Relaxed structures: ZrTiO4

In ZrTiO4, every Ti atom was replaced by Ge or Hf. Each began in the structure of ZrTiO4, and the atoms and the lattice relaxed within its symmetry.

ZrTiO4 (P-4m2), unstable to distortion according to a learned potential, relaxed in LDA (Quantum ESPRESSO):
{"group": "P-4m2", "cell": {"a": 3.454, "c": 5.072}, "sites": [["O", "2g", 0, 0.5, 0.323], ["O", "2g", 0, 0.5, 0.7987], ["Ti", "1c", 0.5, 0.5, 0.5], ["Zr", "1a", 0, 0, 0]]}

ZrGeO4 (P-4m2), unstable to distortion according to a learned potential, relaxed in LDA (Quantum ESPRESSO):
{"group": "P-4m2", "cell": {"a": 3.407, "c": 5.298}, "sites": [["Ge", "1c", 0.5, 0.5, 0.5], ["O", "2g", 0, 0.5, 0.3388], ["O", "2g", 0, 0.5, 0.813], ["Zr", "1a", 0, 0, 0]]}

ZrHfO4 (P-4m2), held on the lattice of ZrTiO4, relaxed in LDA (Quantum ESPRESSO):
{"group": "P-4m2", "cell": {"a": 3.454, "c": 5.072}, "sites": [["Hf", "1c", 0.5, 0.5, 0.5], ["O", "2g", 0, 0.5, 0.285], ["O", "2g", 0, 0.5, 0.782], ["Zr", "1a", 0, 0, 0]]}
